Relaxed structures from a DFT study of Cd on Cu's site in Cu2O (Pn-3m)

They can include metastable forms and reference structures, such as a clean host or a free molecule. Learned potentials proposed many of the starting structures, and made any amorphous part.

A periodic cell (CdCu35O18, charge -1), relaxed in r2SCAN:
54
Lattice="0 -4.2466 -8.4931 -8.4931 0 4.2466 -4.2466 8.4931 0" pbc="T T T"
Cd -4.614 4.157 -8.07
O -3.2 1.07 -7.356
Cu -4.281 -2.059 -6.393
Cu -2.118 -0.051 -6.386
Cu -4.238 2.1 -6.211
Cu -6.507 4.163 -6.12
O -5.235 -0.815 -5.459
O -1.004 -1.143 -5.415
O -9.652 3.182 -5.325
O -5.305 3.15 -5.098
Cu -2.04 -2.194 -4.312
Cu -6.093 -1.962 -4.321
Cu -8.645 -0.069 -4.293
Cu -4.211 0.145 -4.285
Cu -8.515 4.21 -4.291
Cu -10.659 2.086 -4.242
Cu -6.447 2.09 -4.161
Cu -2.126 2.142 -4.215
Cu -4.12 4.213 -4.191
O -7.372 5.236 -3.268
O -7.073 -3.016 -3.238
O -7.574 0.986 -3.245
O -3.178 1.11 -3.122
Cu -4.141 6.249 -2.394
Cu -4.148 -2.1 -2.254
Cu -2.108 -0.136 -2.307
Cu -8.255 -2.045 -2.194
Cu -6.386 0.02 -2.233
Cu -10.38 4.352 -2.152
Cu -8.55 2.059 -2.137
Cu -6.342 4.209 -2.146
Cu -4.238 2.131 -2.041
O -5.314 7.181 -1.394
O -5.187 -0.954 -1.25
O -9.533 3.145 -1.05
O -5.312 3.197 -1.007
Cu -6.437 6.245 -0.269
Cu -10.428 6.427 -0.177
Cu -8.52 -0.018 -0.084
Cu -4.299 0.027 0.013
Cu -6.417 2.14 0.009
Cu -8.479 4.228 -0.015
Cu -2.277 2.037 0.085
Cu -4.225 4.241 0.053
O -11.393 5.301 0.9
O -7.503 1.058 1.015
O -7.501 5.411 0.987
O -3.287 0.957 1.216
Cu -6.391 0.008 2.04
Cu -6.401 4.397 2.023
Cu -8.599 2.079 2.079
Cu -10.539 4.208 2.095
Cu -8.557 6.42 2.096
O -9.683 3.039 3.211

A periodic cell (CdCu35O18, atomic moments summing to 0.9 μB), relaxed in r2SCAN:
54
Lattice="0 -4.2466 -8.4931 -8.4931 0 4.2466 -4.2466 8.4931 0" pbc="T T T"
Cd -0.013 -4.236 -8.488
O -3.202 1.067 -7.47
Cu -4.211 -2.122 -6.409
Cu -2.16 0.03 -6.382
Cu -4.238 2.124 -6.389
Cu -6.338 4.239 -6.389
O -5.245 -1.029 -5.376
O -1.129 -1.028 -5.306
O -9.572 3.214 -5.3
O -5.267 3.203 -5.32
Cu -2.154 -2.121 -4.251
Cu -4.237 0.058 -4.298
Cu -6.331 2.144 -4.273
Cu -8.483 4.246 -4.253
Cu -6.206 -1.991 -4.152
Cu -8.466 0.019 -4.24
Cu -2.123 2.12 -4.246
Cu -10.633 2.157 -4.244
Cu -4.189 4.228 -4.245
O -7.383 1.082 -3.215
O -3.239 1.129 -3.196
O -7.427 5.287 -3.188
O -7.191 -2.965 -2.971
Cu -2.282 -0.104 -2.24
Cu -4.337 6.221 -2.249
Cu -6.337 0.036 -2.127
Cu -8.444 2.096 -2.132
Cu -4.29 2.154 -2.111
Cu -6.391 4.211 -2.125
Cu -8.486 6.365 -2.131
Cu -8.378 -1.98 -2.001
Cu -10.446 4.344 -2.006
O -5.529 7.203 -1.282
O -5.295 -1.044 -1.072
O -9.497 3.113 -1.043
O -5.35 3.169 -1.03
Cu -6.529 6.236 -0.105
Cu -8.542 0.017 -0.004
Cu -4.251 0.001 0
Cu -6.402 2.107 0.026
Cu -2.104 2.095 -0.002
Cu -4.267 4.233 -0.007
Cu -10.568 6.369 -0.004
Cu -8.496 4.189 0.051
O -11.592 5.271 1.048
O -7.469 1.047 1.071
O -3.169 1.037 1.052
O -7.493 5.284 1.125
Cu -6.401 0.013 2.141
Cu -8.498 2.123 2.141
Cu -10.568 4.219 2.135
Cu -6.371 4.248 2.122
Cu -8.527 6.377 2.16
O -9.53 3.182 3.225

A periodic cell (CdCu79O40, atomic moments summing to 0.9 μB), relaxed in r2SCAN:
120
Lattice="4.2466 8.4931 8.4931 8.4931 -4.2466 8.4931 4.2466 8.4931 -8.4931" pbc="T T T"
Cu 6.378 6.349 -4.238
Cu 4.279 8.487 -4.23
Cu 6.412 10.63 -4.232
O 5.3 5.303 -3.188
O 5.33 9.57 -3.187
Cu 2.142 4.267 -2.155
Cu 6.367 4.245 -2.129
Cu 4.253 6.376 -2.129
Cu 8.46 6.394 -2.108
Cu 6.37 8.506 -2.118
Cu 8.497 10.601 -2.122
Cu 6.35 12.702 -2.139
O 3.244 3.226 -1.127
O 7.421 11.653 -1.069
O 7.411 7.448 -1.038
Cu 8.47 4.243 -0.001
Cu 4.28 4.267 -0.023
Cd 12.727 4.255 0.007
Cu 6.362 6.375 0.014
Cu 10.628 6.354 0.008
Cu 4.249 8.495 -0.001
Cu 8.48 8.506 0.007
Cu 6.362 10.608 0.003
Cu 8.482 12.71 -0.008
Cu 2.286 2.262 0.1
O 9.54 13.795 1.035
O 5.33 1.06 1.067
O 5.313 5.311 1.076
O 9.555 5.288 1.057
O 5.3 9.555 1.066
O 9.534 9.578 1.053
O 1.295 1.285 1.28
Cu 4.27 2.128 2.13
Cu 10.633 4.24 2.12
Cu 2.151 4.284 2.138
Cu 6.377 4.252 2.133
Cu 4.245 6.37 2.128
Cu 8.505 6.361 2.114
Cu 6.367 8.499 2.119
Cu 10.581 8.521 2.121
Cu 8.475 10.624 2.127
Cu 10.605 12.747 2.103
Cu 8.5 14.864 2.112
Cu 8.467 2.127 2.164
Cu 2.289 0.104 2.253
Cu 12.846 6.515 2.253
O 3.245 -1.123 3.219
O 3.214 3.206 3.188
O 7.424 3.203 3.216
O 11.707 3.194 3.189
O 7.443 7.438 3.159
O 11.605 7.463 3.208
O 7.422 11.669 3.205
O 11.666 11.691 3.168
Cu 10.635 2.137 4.24
Cu 4.295 4.237 4.24
Cu 6.409 6.37 4.228
Cu 8.485 8.495 4.233
Cu 12.699 8.502 4.25
Cu 10.614 10.624 4.229
Cu 8.492 12.737 4.242
Cu 12.711 12.762 4.233
Cu 4.283 -0.026 4.266
Cu 8.495 0.002 4.253
Cu 6.378 2.116 4.267
Cu 8.506 4.248 4.264
Cu 10.586 6.371 4.265
Cu 6.353 10.604 4.255
O 5.327 1.048 5.327
O 9.564 1.073 5.287
O 5.391 5.273 5.282
O 9.548 5.308 5.335
O 5.282 9.548 5.308
O 9.567 9.539 5.281
O 13.784 9.531 5.298
O 13.746 13.858 5.284
Cu 4.15 6.222 6.237
Cu 14.71 12.631 6.242
Cu 8.522 10.615 6.331
Cu 8.488 -2.123 6.385
Cu 6.385 -0.007 6.395
Cu 8.514 2.118 6.37
Cu 6.413 4.219 6.374
Cu 10.623 4.246 6.373
Cu 8.484 6.382 6.383
Cu 12.75 6.371 6.363
Cu 6.352 8.502 6.378
Cu 10.616 8.487 6.361
Cu 12.726 10.606 6.358
O 15.704 11.448 7.213
O 7.457 3.162 7.447
O 11.691 3.189 7.425
O 11.681 7.427 7.416
O 7.429 7.452 7.439
O 11.668 11.675 7.422
O 7.449 -1.053 7.465
Cu 14.705 10.475 8.389
Cu 8.51 0.033 8.503
Cu 6.372 2.124 8.497
Cu 10.631 2.135 8.491
Cu 8.511 4.236 8.49
Cu 6.358 6.387 8.489
Cu 10.63 6.366 8.479
Cu 8.521 8.494 8.493
Cu 12.712 8.473 8.515
Cu 10.622 10.615 8.491
O 9.58 5.295 9.533
O 9.573 1.089 9.564
O 13.744 9.518 9.62
Cu 8.496 2.14 10.617
Cu 10.621 4.236 10.611
Cu 8.53 6.344 10.607
Cu 12.736 6.364 10.623
Cu 10.626 8.491 10.624
Cu 14.845 8.476 10.648
O 11.666 3.173 11.677
O 11.687 7.431 11.687
Cu 10.587 2.11 12.723
Cu 12.716 4.252 12.725
Cu 10.611 6.385 12.739

A periodic cell (CdCu35O18, atomic moments summing to 0.9 μB), relaxed in r2SCAN:
54
Lattice="0 -4.2466 -8.4931 -8.4931 0 4.2466 -4.2466 8.4931 0" pbc="T T T"
O -3.143 1.015 -7.494
Cu -4.153 -2.171 -6.426
Cu -2.136 -0.002 -6.364
Cu -4.178 2.077 -6.394
Cu -6.292 4.204 -6.389
O -5.195 -1.066 -5.404
O -9.469 3.147 -5.35
O -5.205 3.18 -5.332
O -1.13 -0.997 -5.213
Cu -8.472 0.022 -4.266
Cu -4.234 0.077 -4.342
Cu -10.509 2.053 -4.282
Cu -6.321 2.153 -4.297
Cu -8.449 4.227 -4.283
Cu -2.185 -2.101 -4.206
Cu -6.247 -1.933 -4.185
Cd -12.451 3.974 -4.244
Cu -4.192 4.267 -4.244
O -3.259 1.195 -3.266
O -7.4 1.11 -3.243
O -7.496 5.319 -3.174
O -7.308 -2.873 -3.043
Cu -2.324 0.009 -2.241
Cu -8.472 2.15 -2.187
Cu -4.303 2.199 -2.161
Cu -4.408 6.321 -2.219
Cu -4.3 -2.087 -2.122
Cu -6.382 0.064 -2.127
Cu -6.425 4.265 -2.124
Cu -8.454 -1.937 -2.004
Cu -10.542 4.458 -2.043
O -5.577 7.358 -1.25
O -5.353 -1.012 -1.051
O -9.557 3.193 -1.144
O -5.365 3.204 -1.067
Cu -10.629 2.19 -0.058
Cu -6.541 6.288 -0.132
Cu -4.23 -0.007 -0.009
Cu -8.506 0.053 0.04
Cu -6.377 2.119 0.006
Cu -2.091 2.105 -0.026
Cu -8.511 4.191 -0.02
Cu -4.234 4.206 -0.027
Cu -10.638 6.407 0.023
O -3.099 1 1.03
O -7.434 5.215 1.05
O -7.391 1.052 1.095
O -11.66 5.328 1.104
Cu -6.31 -0.03 2.11
Cu -8.454 2.128 2.125
Cu -10.589 4.241 2.123
Cu -6.308 4.2 2.062
Cu -8.43 6.32 2.103
O -9.524 3.178 3.179

A periodic cell (CdCu79O40, atomic moments summing to 0.9 μB), relaxed in r2SCAN:
120
Lattice="4.2466 8.4931 8.4931 8.4931 -4.2466 8.4931 4.2466 8.4931 -8.4931" pbc="T T T"
Cu 6.359 6.406 -4.276
Cu 4.256 8.483 -4.235
Cu 6.363 10.681 -4.217
O 5.303 5.336 -3.22
O 5.3 9.581 -3.19
Cu 2.148 4.26 -2.156
Cu 6.34 4.282 -2.129
Cu 4.257 6.383 -2.128
Cu 8.414 6.432 -2.132
Cu 6.332 8.524 -2.098
Cu 8.47 10.61 -2.13
O 3.247 3.237 -1.107
O 7.385 11.662 -1.084
O 7.359 7.439 -1.025
Cu 6.308 2.151 0.017
Cu 8.469 4.239 0.011
Cu 4.261 4.294 -0.003
Cu 6.321 6.377 0.048
Cu 10.604 6.363 0
Cu 8.457 8.493 -0.007
Cu 6.359 10.594 0.004
Cu 8.485 12.674 -0.014
Cu 2.203 2.307 0.079
O 9.541 9.559 1.013
O 9.582 13.718 1.027
O 5.267 1.085 1.091
O 5.267 5.332 1.125
O 9.584 5.266 1.06
O 5.32 9.547 1.098
O 1.157 1.357 1.23
Cu 8.454 2.072 2.126
Cu 6.321 4.234 2.145
Cu 10.657 4.21 2.114
Cu 8.495 6.303 2.119
Cu 6.364 8.451 2.136
Cu 10.55 8.519 2.135
Cu 8.491 10.593 2.108
Cu 6.379 12.686 2.146
Cu 10.624 12.683 2.124
Cu 8.536 14.798 2.104
Cu 2.196 0.222 2.237
Cu 4.234 2.172 2.162
Cu 4.205 6.406 2.167
Cu 12.749 6.557 2.262
O 3.178 -1.024 3.166
O 7.391 3.148 3.161
O 11.739 3.155 3.16
O 3.186 3.259 3.222
O 7.42 7.361 3.168
O 7.453 11.637 3.203
O 11.665 11.64 3.218
O 11.562 7.507 3.278
Cu 4.243 0.015 4.245
Cu 8.513 0.007 4.238
Cu 6.35 2.101 4.249
Cu 10.667 2.103 4.221
Cu 8.475 4.177 4.218
Cu 8.467 8.44 4.222
Cu 8.51 12.728 4.235
Cu 12.687 12.786 4.219
Cu 4.253 4.29 4.298
Cu 6.357 6.345 4.264
Cu 10.56 6.34 4.267
Cu 12.67 8.541 4.312
Cu 6.382 10.592 4.273
Cu 10.591 10.571 4.255
O 13.7 13.938 5.224
O 5.306 1.05 5.331
O 9.578 1.07 5.284
O 9.552 5.2 5.287
O 5.334 9.529 5.348
O 9.509 9.504 5.293
O 13.766 9.598 5.326
O 5.295 5.348 5.378
Cu 4.045 6.347 6.288
Cu 8.524 6.294 6.344
Cu 8.496 10.608 6.344
Cu 14.651 12.762 6.255
Cu 8.517 -2.121 6.377
Cu 6.37 -0.019 6.38
Cu 8.513 2.114 6.354
Cu 6.364 4.241 6.376
Cu 10.635 4.202 6.375
Cu 12.731 6.374 6.382
Cu 6.425 8.466 6.39
Cu 10.588 8.474 6.369
Cu 14.819 8.505 6.369
Cu 12.666 10.636 6.379
O 15.623 11.622 7.275
O 7.434 -1.085 7.436
O 7.442 3.169 7.405
O 7.511 7.38 7.422
O 11.655 7.426 7.436
O 11.612 11.703 7.446
O 11.706 3.183 7.459
Cu 14.684 10.553 8.419
Cu 8.472 0.021 8.482
Cu 6.371 2.108 8.451
Cu 10.607 2.143 8.499
Cu 8.486 4.228 8.482
Cu 12.742 4.255 8.528
Cu 6.461 6.267 8.474
Cu 10.594 6.361 8.491
Cd 4.534 8.208 8.513
Cu 8.531 8.473 8.491
Cu 12.708 8.463 8.523
O 9.537 1.081 9.543
O 9.515 5.314 9.546
O 13.781 9.487 9.605
Cu 10.623 0.08 10.647
Cu 8.494 2.139 10.619
Cu 10.584 4.275 10.617
Cu 8.463 6.392 10.595
Cu 12.753 6.375 10.628
Cu 10.609 8.525 10.617
O 11.642 3.242 11.702
O 11.697 7.466 11.654
Cu 10.564 2.161 12.732
Cu 10.596 6.444 12.698
Cu 12.734 4.281 12.751

A periodic cell (CdCu35O18, atomic moments summing to 0.9 μB), relaxed in r2SCAN:
54
Lattice="0 -4.2466 -8.4931 -8.4931 0 4.2466 -4.2466 8.4931 0" pbc="T T T"
O -3.155 1.123 -7.379
Cu -4.273 -2.091 -6.367
Cu -2.112 0.018 -6.353
Cu -6.444 4.325 -6.415
Cu -6.407 -0.006 -6.283
Cu -4.286 2.12 -6.335
O -5.426 3.195 -5.388
O -5.377 -1.128 -5.259
O -1.108 -1.065 -5.271
O -9.684 3.294 -5.341
Cu -8.507 0.098 -4.275
Cu -6.401 2.108 -4.282
Cu -4.324 4.214 -4.331
Cu -8.569 4.266 -4.254
Cu -2.179 -2.157 -4.243
Cu -4.314 -0.023 -4.247
Cu -2.089 2.056 -4.237
Cu -10.623 2.183 -4.224
Cu -6.277 -2.144 -4.007
O -7.353 0.997 -3.179
O -3.208 1.018 -3.218
O -7.445 5.232 -3.183
O -7.289 -3.204 -2.889
Cu -2.249 -0.189 -2.197
Cu -4.211 2.13 -2.162
Cu -6.33 4.203 -2.151
Cu -4.353 6.276 -2.226
Cu -6.285 -0.038 -2.104
Cu -8.39 2.037 -2.092
Cu -8.446 6.324 -2.09
Cu -8.434 -2.123 -1.955
Cu -10.464 4.17 -1.956
O -5.194 3.235 -1.078
O -5.438 7.226 -1.118
O -5.207 -1.058 -1.017
O -9.395 3.069 -0.962
Cu -6.289 2.172 -0.064
Cu -2.148 2.332 -0.054
Cu -8.501 0.035 -0.041
Cu -4.205 0.082 0.003
Cu -4.179 4.31 0.017
Cu -10.595 6.422 -0.006
Cu -8.449 4.255 0.079
Cu -6.438 6.279 0.055
O -7.454 1.182 0.944
O -11.75 5.331 0.909
O -3.168 1.216 1.01
O -7.488 5.338 1.21
Cu -8.514 2.344 1.949
Cu -6.426 0.112 2.03
Cu -10.682 4.39 2.049
Cu -8.577 6.46 2.166
O -9.58 3.38 3.091
Cd -8.61 0.516 3.89

A periodic cell (CdCu79O40, atomic moments summing to 0.9 μB), relaxed in r2SCAN:
120
Lattice="4.2466 8.4931 8.4931 8.4931 -4.2466 8.4931 4.2466 8.4931 -8.4931" pbc="T T T"
Cu 6.424 6.304 -4.195
Cu 6.387 10.604 -4.214
O 5.275 9.537 -3.203
O 5.306 5.319 -3.13
Cu 6.363 8.501 -2.152
Cu 6.384 4.262 -2.082
Cu 4.223 6.394 -2.118
Cu 8.522 6.375 -2.147
Cu 8.455 10.696 -2.134
O 7.461 7.464 -1.11
O 3.137 3.181 -1.034
O 7.437 11.738 -1.019
Cu 6.38 6.418 -0.053
Cu 10.606 6.519 -0.07
Cu 8.514 8.535 -0.057
Cu 6.383 2.129 0.016
Cu 4.245 4.248 -0.026
Cu 8.503 4.305 0
Cu 6.374 10.644 -0.004
Cu 8.54 12.769 0.031
Cu 2.243 2.152 0.207
O 5.317 5.342 0.988
O 9.594 5.398 1.002
O 5.288 9.58 1.022
O 9.595 9.563 1.009
O 5.331 1.035 1.05
O 9.605 13.843 1.08
O 1.261 1.072 1.335
Cu 4.295 2.1 2.141
Cu 6.381 4.315 2.076
Cu 10.604 4.302 2.084
Cu 4.261 6.37 2.087
Cu 8.527 6.44 2.078
Cu 6.385 8.546 2.069
Cu 10.641 8.508 2.081
Cu 8.574 10.638 2.087
Cu 10.654 12.751 2.123
Cu 8.489 14.852 2.136
Cu 8.46 2.162 2.188
Cu 2.178 4.217 2.157
Cu 6.389 12.736 2.173
Cu 2.293 -0.078 2.284
Cu 12.855 6.377 2.292
O 11.643 3.205 3.13
O 7.476 7.519 3.131
O 3.234 3.152 3.223
O 7.434 3.303 3.187
O 11.659 7.451 3.176
O 7.536 11.701 3.159
O 11.708 11.673 3.176
O 3.333 -1.221 3.262
Cu 6.347 2.234 4.214
Cu 10.61 2.157 4.233
Cu 12.696 4.248 4.219
Cu 4.294 4.273 4.214
Cu 6.4 6.46 4.176
Cu 8.507 8.564 4.234
Cu 6.417 10.664 4.177
Cu 12.767 12.729 4.248
Cu 4.297 -0.031 4.269
Cu 8.496 0.036 4.266
Cu 8.491 4.346 4.259
Cu 10.6 6.427 4.264
Cu 12.711 8.503 4.25
Cu 10.632 10.645 4.257
Cu 8.54 12.763 4.259
O 5.368 5.369 5.225
O 5.279 9.662 5.205
O 9.567 1.102 5.318
O 5.257 1.182 5.253
O 9.541 5.389 5.343
O 13.776 9.547 5.312
O 9.546 9.615 5.324
O 13.837 13.776 5.32
Cu 8.472 -1.919 6.212
Cu 6.34 0.156 6.319
Cu 6.392 4.32 6.327
Cu 4.194 6.269 6.303
Cu 12.743 6.385 6.349
Cu 6.32 8.594 6.302
Cu 14.764 12.541 6.331
Cu 10.596 0.03 6.404
Cu 8.503 2.182 6.357
Cu 10.59 4.284 6.368
Cu 8.448 6.453 6.369
Cu 10.611 8.543 6.366
Cu 14.835 8.494 6.385
Cu 8.466 10.646 6.392
Cu 12.729 10.627 6.377
O 7.425 -0.888 7.359
O 7.422 3.242 7.399
O 11.643 3.206 7.418
O 7.359 7.525 7.391
O 11.688 7.469 7.393
O 15.793 11.434 7.391
O 11.695 11.695 7.466
Cd 8.429 -3.798 8.154
Cu 8.505 0.104 8.466
Cu 10.632 2.124 8.508
Cu 6.385 2.167 8.461
Cu 8.521 4.263 8.451
Cu 12.736 4.259 8.456
Cu 6.388 6.406 8.479
Cu 10.661 6.384 8.46
Cu 8.483 8.513 8.465
Cu 12.706 8.487 8.53
Cu 14.767 10.468 8.535
O 9.643 5.266 9.497
O 9.612 1.044 9.593
O 13.714 9.499 9.682
Cu 8.541 2.111 10.637
Cu 10.668 4.195 10.586
Cu 8.6 6.275 10.612
Cu 12.742 6.392 10.606
Cu 10.636 8.482 10.623
O 11.698 3.144 11.685
O 11.699 7.442 11.705
Cu 10.613 2.103 12.747
Cu 12.756 4.286 12.661
Cu 10.643 6.354 12.751

A periodic cell (CdCu35O18, charge +1), relaxed in HSE06:
54
Lattice="0 -4.2466 -8.4931 -8.4931 0 4.2466 -4.2466 8.4931 0" pbc="T T T"
Cd -0.005 -4.24 -8.49
O -3.2 1.084 -7.473
Cu -4.2 -2.124 -6.408
Cu -2.145 0.037 -6.387
Cu -4.237 2.144 -6.408
Cu -6.337 4.242 -6.399
O -5.249 -1.04 -5.371
O -1.108 -1.032 -5.317
O -9.579 3.221 -5.289
O -5.269 3.211 -5.346
Cu -2.137 -2.117 -4.253
Cu -4.237 0.039 -4.284
Cu -6.334 2.148 -4.282
Cu -10.637 2.159 -4.25
Cu -4.206 4.245 -4.253
Cu -6.246 -2.026 -4.191
Cu -8.465 0.01 -4.237
Cu -2.121 2.121 -4.246
Cu -8.487 4.259 -4.237
O -7.385 1.085 -3.217
O -3.225 1.113 -3.192
O -7.416 5.303 -3.183
O -7.28 -3.052 -3.065
Cu -2.229 -0.069 -2.211
Cu -4.305 6.27 -2.203
Cu -6.35 0.023 -2.133
Cu -8.447 2.104 -2.13
Cu -4.286 2.142 -2.115
Cu -6.379 4.224 -2.118
Cu -8.487 6.369 -2.126
Cu -8.416 -2.024 -2.047
Cu -10.498 4.312 -2.039
O -5.444 7.295 -1.187
O -5.311 -1.058 -1.072
O -9.509 3.129 -1.051
O -5.346 3.165 -1.03
Cu -6.485 6.274 -0.063
Cu -8.527 0.002 0.003
Cu -4.247 -0.012 -0.013
Cu -6.401 2.103 0.034
Cu -2.099 2.089 0.004
Cu -8.498 4.209 0.037
Cu -4.266 4.24 -0.011
Cu -10.591 6.363 0
O -3.159 1.028 1.041
O -7.466 1.039 1.095
O -11.617 5.275 1.063
O -7.488 5.295 1.118
Cu -10.585 4.21 2.14
Cu -6.37 4.25 2.12
Cu -6.401 0.008 2.15
Cu -8.497 2.105 2.161
Cu -8.537 6.375 2.158
O -9.533 3.164 3.23

A periodic cell (CdCu35O18, net moment 1 μB), relaxed in HSE06:
54
Lattice="0 -4.2466 -8.4931 -8.4931 0 4.2466 -4.2466 8.4931 0" pbc="T T T"
Cd -0.38 -4.032 -8.345
O -3.209 1.075 -7.39
Cu -2.114 0.009 -6.362
Cu -4.295 2.144 -6.368
Cu -4.382 -1.993 -6.327
Cu -6.501 4.294 -6.337
O -1.011 -1.07 -5.362
O -5.376 -0.853 -5.315
O -9.652 3.226 -5.288
O -5.383 3.208 -5.34
Cu -2.067 -2.142 -4.306
Cu -8.515 4.248 -4.264
Cu -4.226 4.206 -4.327
Cu -6.253 -2.011 -4.204
Cu -8.526 0.023 -4.216
Cu -4.26 0.096 -4.218
Cu -10.667 2.142 -4.216
Cu -6.401 2.147 -4.249
Cu -2.124 2.068 -4.174
O -7.37 5.272 -3.255
O -7.411 1.054 -3.185
O -7.143 -3.129 -3.083
O -3.185 1.053 -3.087
Cu -4.167 6.202 -2.306
Cu -4.166 -2.137 -2.19
Cu -2.123 -0.159 -2.205
Cu -6.349 4.21 -2.154
Cu -8.3 -2.078 -2.084
Cu -6.32 0.01 -2.141
Cu -8.463 2.066 -2.09
Cu -4.263 2.117 -2.054
Cu -10.437 4.21 -2.058
O -5.298 7.16 -1.277
O -5.21 -1.047 -1.132
O -9.506 3.067 -0.979
O -5.337 3.18 -1.016
Cu -6.412 6.268 -0.128
Cu -10.505 6.357 -0.096
Cu -8.504 0.004 -0.002
Cu -4.303 0.043 0.021
Cu -6.429 2.146 0.044
Cu -8.505 4.224 0.03
Cu -4.266 4.257 0.028
Cu -2.264 2.179 0.088
O -11.539 5.217 0.896
O -7.535 5.409 1.037
O -7.521 1.107 1.103
O -3.369 1.134 1.156
Cu -10.597 4.227 2.106
Cu -6.472 4.384 2.11
Cu -8.587 6.447 2.119
Cu -6.456 0.05 2.153
Cu -8.576 2.156 2.187
O -9.633 3.206 3.272

A periodic cell (CdCu35O18, charge -1), relaxed in HSE06:
54
Lattice="0 -4.2466 -8.4931 -8.4931 0 4.2466 -4.2466 8.4931 0" pbc="T T T"
O -3.178 1.102 -7.336
Cu -4.255 -2.03 -6.306
Cu -2.126 0.023 -6.295
Cu -6.325 0.065 -6.314
Cu -4.242 2.204 -6.299
Cu -6.352 4.292 -6.296
O -1.12 -1.067 -5.219
O -5.249 -0.933 -5.227
O -5.264 3.262 -5.182
Cu -8.652 4.112 -4.412
Cu -2.23 -2.233 -4.289
Cu -10.685 2.093 -4.281
Cu -8.462 0.02 -4.218
Cu -4.153 0.108 -4.165
Cu -6.333 2.17 -4.165
Cu -4.117 4.311 -4.206
Cu -6.27 -1.981 -4.122
O -7.603 5.12 -3.349
O -7.391 1.06 -3.149
O -3.048 1.115 -3.072
O -7.28 -2.999 -3.004
Cu -4.403 6.148 -2.294
Cu -2.247 -0.339 -2.23
Cu -6.416 4.257 -2.182
Cu -8.459 6.31 -2.195
Cu -6.268 0.051 -2.095
Cu -8.45 2.133 -2.107
Cu -4.149 2.194 -2.075
Cu -8.429 -2.024 -1.989
Cu -10.51 4.343 -2.029
O -6.027 6.498 -1.576
O -5.128 -0.986 -1.095
O -5.244 3.286 -1.09
O -9.491 3.189 -1.035
Cd -0.129 0.021 -0.135
Cu -6.305 2.21 -0.054
Cu -8.511 0.032 0.017
Cu -4.128 0.065 0.031
Cu -8.401 4.264 -0.003
Cu -4.221 4.317 0.042
Cu -10.453 6.463 -0.043
Cu -10.532 2.154 0.059
Cu -2.13 2.211 0.056
Cu -6.196 6.741 0.353
O -7.414 1.165 0.973
O -11.488 5.399 1.03
O -7.348 5.315 1.065
O -3.18 1.164 1.153
Cu -6.446 0.007 2.015
Cu -8.458 2.173 2.109
Cu -10.522 4.292 2.127
Cu -8.481 6.333 2.062
O -9.702 7.322 3.013
O -9.518 3.202 3.212

A periodic cell (CdCu35O18, charge +1), relaxed in DD-RSH-CAM:
54
Lattice="0 -4.2466 -8.4931 -8.4931 0 4.2466 -4.2466 8.4931 0" pbc="T T T"
Cd -0.004 -4.241 -8.49
O -3.199 1.09 -7.473
Cu -4.2 -2.124 -6.408
Cu -2.144 0.037 -6.388
Cu -4.238 2.147 -6.412
Cu -6.336 4.242 -6.402
O -5.249 -1.04 -5.37
O -5.272 3.21 -5.354
O -1.106 -1.03 -5.314
O -9.585 3.219 -5.289
Cu -2.137 -2.118 -4.254
Cu -4.237 0.041 -4.286
Cu -6.335 2.147 -4.283
Cu -10.638 2.159 -4.252
Cu -4.206 4.242 -4.258
Cu -6.251 -2.029 -4.196
Cu -8.466 0.008 -4.238
Cu -8.489 4.257 -4.239
O -7.387 1.083 -3.217
O -3.224 1.113 -3.193
O -7.419 5.303 -3.184
O -7.291 -3.06 -3.074
Cu -2.225 -0.064 -2.207
Cu -4.302 6.273 -2.201
Cu -4.241 -2.124 -2.127
Cu -6.349 0.022 -2.132
Cu -8.447 2.104 -2.131
Cu -4.285 2.143 -2.115
Cu -6.38 4.226 -2.119
Cu -8.42 -2.027 -2.049
Cu -10.502 4.307 -2.043
O -5.434 7.305 -1.178
O -5.309 -1.057 -1.07
O -9.509 3.13 -1.051
O -5.345 3.167 -1.03
Cu -6.481 6.277 -0.058
Cu -8.526 0.004 0.008
Cu -4.245 -0.01 -0.012
Cu -10.614 2.121 0.001
Cu -6.399 2.103 0.034
Cu -2.098 2.09 0.005
Cu -8.497 4.207 0.038
Cu -4.266 4.242 -0.009
Cu -10.591 6.363 0
O -3.153 1.03 1.041
O -7.464 1.04 1.103
O -11.62 5.274 1.061
O -7.487 5.295 1.117
Cu -10.586 4.21 2.141
Cu -6.369 4.25 2.121
Cu -6.401 0.008 2.153
Cu -8.496 2.102 2.164
Cu -8.537 6.375 2.158
O -9.533 3.157 3.229

A periodic cell (CdCu35O18, net moment 1 μB), relaxed in DD-RSH-CAM:
54
Lattice="0 -4.2466 -8.4931 -8.4931 0 4.2466 -4.2466 8.4931 0" pbc="T T T"
Cd -0.376 -4.047 -8.348
O -3.212 1.082 -7.389
Cu -2.115 0.014 -6.366
Cu -4.297 2.151 -6.377
Cu -4.364 -1.996 -6.325
Cu -6.484 4.295 -6.349
O -1.023 -1.047 -5.337
O -5.374 -0.875 -5.316
O -9.64 3.216 -5.295
O -5.387 3.206 -5.345
Cu -2.076 -2.141 -4.3
Cu -8.503 4.239 -4.27
Cu -4.231 4.212 -4.33
Cu -6.262 -2.019 -4.2
Cu -8.525 0.018 -4.211
Cu -4.276 0.096 -4.22
Cu -10.665 2.14 -4.221
Cu -6.406 2.147 -4.25
Cu -2.129 2.08 -4.179
O -7.413 1.053 -3.181
O -7.383 5.278 -3.248
O -7.154 -3.127 -3.077
O -3.196 1.059 -3.101
Cu -4.169 6.21 -2.303
Cu -4.178 -2.133 -2.184
Cu -2.132 -0.161 -2.219
Cu -6.351 4.211 -2.162
Cu -8.301 -2.06 -2.059
Cu -6.32 0.016 -2.132
Cu -8.461 2.069 -2.091
Cu -4.261 2.124 -2.066
Cu -10.448 4.213 -2.059
O -5.308 7.153 -1.283
O -5.216 -1.043 -1.122
O -9.508 3.069 -0.991
O -5.332 3.182 -1.026
Cu -6.416 6.251 -0.131
Cu -10.511 6.362 -0.086
Cu -8.495 0.015 0.009
Cu -4.298 0.049 0.026
Cu -6.42 2.141 0.036
Cu -8.517 4.221 0.031
Cu -4.252 4.255 0.018
Cu -2.237 2.17 0.08
O -11.549 5.223 0.902
O -7.536 5.39 1.044
O -7.511 1.115 1.113
O -3.345 1.144 1.154
Cu -10.603 4.228 2.105
Cu -6.473 4.373 2.123
Cu -8.58 6.433 2.121
Cu -6.45 0.04 2.152
Cu -8.565 2.147 2.199
O -9.629 3.205 3.263
